Relaxed structures: Ta5W6Mo

One point defect at a time was put into Ta5W6Mo: W vacancy (next to 2 Mo and 6 Ta); Ta-on-W antisite (next to 1 Mo and 7 Ta). The perfect cell has 24 atoms. Its lattice was held, and the atoms relaxed.

Ta5W6Mo (Immm), relaxed in PBEsol:
{"group": "Immm", "cell": {"a": 4.523, "b": 6.39, "c": 13.55}, "sites": [["Mo", "2d", 0, 0.5, 0], ["Ta", "2a", 0, 0, 0], ["Ta", "4i", 0, 0, 0.333], ["Ta", "4j", 0, 0.5, 0.3336], ["W", "4h", 0, 0.2466, 0.5], ["W", "8l", 0, 0.2517, 0.1652]]}

Ta5W6Mo (Immm), relaxed in r2SCAN+rVV10:
{"group": "Immm", "cell": {"a": 4.538, "b": 6.411, "c": 13.584}, "sites": [["Mo", "2d", 0, 0.5, 0], ["Ta", "2a", 0, 0, 0], ["Ta", "4i", 0, 0, 0.3329], ["Ta", "4j", 0, 0.5, 0.3336], ["W", "4h", 0, 0.2464, 0.5], ["W", "8l", 0, 0.2519, 0.1652]]}

A neutral W vacancy (next to 2 Mo and 6 Ta) in Ta5W6Mo (Immm), 24-atom cell, relaxed in r2SCAN:
23
Lattice="-2.2754 -3.2141 -6.8085 2.2754 3.2141 -6.8085 4.5508 -6.4283 0" pbc="T T T"
W 4.549 -4.81 -11.382
Ta 2.268 -3.167 -11.397
W -0.012 -1.625 -11.367
W 2.288 -4.842 -9.063
Ta 4.542 -3.2 -9.064
W 2.278 -1.6 -9.061
Ta 0.005 -0.001 -9.095
Ta 0.012 -3.245 -9.037
Mo 2.259 -6.422 -6.808
W 4.548 -4.837 -6.808
Ta -2.209 -3.257 -6.808
Ta 2.208 -3.252 -6.808
W 4.552 -1.583 -6.808
W -0.004 -1.543 -6.808
Mo 2.295 0.004 -6.808
W 2.288 -4.842 -4.554
Ta 0.012 -3.245 -4.58
Ta 4.542 -3.2 -4.553
W 2.278 -1.6 -4.556
Ta 0.005 -0.001 -4.522
W 4.549 -4.81 -2.235
Ta 2.268 -3.167 -2.22
W -0.012 -1.625 -2.25

A neutral W vacancy (next to 2 Mo and 6 Ta) in Ta5W6Mo (Immm), 24-atom cell, relaxed in PBEsol:
23
Lattice="-2.2617 -3.1948 -6.7749 2.2617 3.1948 -6.7749 4.5235 -6.3896 0" pbc="T T T"
W 4.522 -4.781 -11.325
Ta 2.255 -3.149 -11.343
W -0.011 -1.615 -11.309
W 2.272 -4.809 -9.022
Ta 0.012 -3.224 -8.996
Ta 4.515 -3.182 -9.02
W 2.263 -1.591 -9.018
Ta 0.005 0 -9.047
Mo 2.246 -6.384 -6.775
W 4.52 -4.806 -6.775
Ta -2.198 -3.237 -6.775
Ta 2.197 -3.233 -6.775
W 4.524 -1.578 -6.775
W -0.002 -1.535 -6.775
Mo 2.28 0.003 -6.775
Ta 0.012 -3.224 -4.554
W 2.272 -4.809 -4.528
Ta 4.515 -3.182 -4.529
W 2.263 -1.591 -4.532
Ta 0.005 0 -4.502
W 4.522 -4.781 -2.224
Ta 2.255 -3.149 -2.207
W -0.011 -1.615 -2.241

A neutral W vacancy (next to 2 Mo and 6 Ta) in Ta5W6Mo (Immm), 24-atom cell, relaxed in r2SCAN+rVV10:
23
Lattice="-2.269 -3.2053 -6.7918 2.269 3.2053 -6.7918 4.5379 -6.4106 0" pbc="T T T"
W 4.536 -4.796 -11.354
Ta 2.262 -3.158 -11.371
W -0.012 -1.62 -11.339
Ta 0.005 -0.001 -9.073
W 2.281 -4.828 -9.042
Ta 0.012 -3.237 -9.014
Ta 4.529 -3.191 -9.042
W 2.271 -1.596 -9.039
Mo 2.251 -6.404 -6.792
W 4.535 -4.823 -6.792
Ta -2.202 -3.249 -6.792
Ta 2.201 -3.244 -6.792
W 4.539 -1.58 -6.792
W -0.003 -1.539 -6.792
Mo 2.289 0.005 -6.792
Ta 0.012 -3.237 -4.569
W 2.281 -4.828 -4.542
Ta 4.529 -3.191 -4.542
W 2.271 -1.596 -4.544
Ta 0.005 -0.001 -4.511
W 4.536 -4.796 -2.23
Ta 2.262 -3.158 -2.213
W -0.012 -1.62 -2.245

A neutral Ta-on-W antisite (next to 1 Mo and 7 Ta) in Ta5W6Mo (Immm), 24-atom cell, relaxed in r2SCAN:
24
Lattice="-2.2754 -3.2141 -6.8085 2.2754 3.2141 -6.8085 4.5508 -6.4283 0" pbc="T T T"
Ta 4.549 -4.8 -11.377
W 0.001 -1.611 -11.368
Ta 2.25 -3.199 -11.339
W 2.284 -4.836 -9.062
Ta 0.003 -3.218 -9.071
Ta 4.547 -3.198 -9.053
Ta 0.002 -0.014 -9.07
W 2.275 -1.593 -9.049
Mo 2.274 -6.416 -6.824
W -0.001 -4.847 -6.813
W 4.552 -4.847 -6.808
Ta 2.273 -3.211 -6.808
W -0.008 -1.584 -6.801
W 4.559 -1.585 -6.801
Mo 2.277 -0.004 -6.812
W 2.274 -4.841 -4.559
W 2.276 -1.596 -4.559
Ta 0.023 -3.226 -4.545
Ta 4.528 -3.226 -4.545
Ta 0.025 0.013 -4.529
Ta 2.274 -3.212 -2.275
W -0.008 -1.619 -2.256
W 4.552 -4.809 -2.248
Ta 0.003 -0.018 -0.021

A neutral Ta-on-W antisite (next to 1 Mo and 7 Ta) in Ta5W6Mo (Immm), 24-atom cell, relaxed in PBEsol:
24
Lattice="-2.2617 -3.1948 -6.7749 2.2617 3.1948 -6.7749 4.5235 -6.3896 0" pbc="T T T"
Ta 4.522 -4.774 -11.318
Ta 2.24 -3.183 -11.286
W 0.001 -1.604 -11.311
W 2.267 -4.805 -9.016
Ta 0.003 -3.198 -9.027
Ta 4.521 -3.181 -9.012
W 2.261 -1.585 -9.009
Ta 0.002 -0.012 -9.024
Mo 2.26 -6.379 -6.789
W -0.001 -4.815 -6.777
W 4.524 -4.816 -6.774
Ta 2.26 -3.192 -6.775
W -0.005 -1.576 -6.771
W 4.529 -1.578 -6.771
Mo 2.263 -0.004 -6.778
W 2.261 -4.807 -4.535
Ta 0.02 -3.204 -4.521
Ta 4.504 -3.205 -4.521
W 2.262 -1.587 -4.535
Ta 0.021 0.011 -4.51
Ta 2.26 -3.193 -2.261
W 4.524 -4.781 -2.239
W -0.005 -1.608 -2.243
Ta 0.002 -0.016 -0.018

A neutral Ta-on-W antisite (next to 1 Mo and 7 Ta) in Ta5W6Mo (Immm), 24-atom cell, relaxed in r2SCAN+rVV10:
24
Lattice="-2.269 -3.2053 -6.7918 2.269 3.2053 -6.7918 4.5379 -6.4106 0" pbc="T T T"
Ta 4.537 -4.787 -11.349
Ta 2.244 -3.191 -11.312
W 0.001 -1.607 -11.34
W 2.277 -4.822 -9.04
Ta 0.003 -3.209 -9.049
Ta 4.535 -3.19 -9.032
W 2.268 -1.589 -9.028
Ta 0.002 -0.013 -9.048
Mo 2.267 -6.399 -6.807
W -0.001 -4.833 -6.796
W 4.539 -4.833 -6.792
Ta 2.267 -3.203 -6.792
W -0.008 -1.58 -6.785
W 4.546 -1.581 -6.785
Mo 2.271 -0.004 -6.795
W 2.268 -4.827 -4.547
Ta 0.022 -3.216 -4.534
Ta 4.516 -3.216 -4.533
W 2.27 -1.591 -4.548
Ta 0.024 0.013 -4.518
Ta 2.267 -3.203 -2.27
W -0.007 -1.615 -2.251
W 4.539 -4.796 -2.243
Ta 0.003 -0.018 -0.02
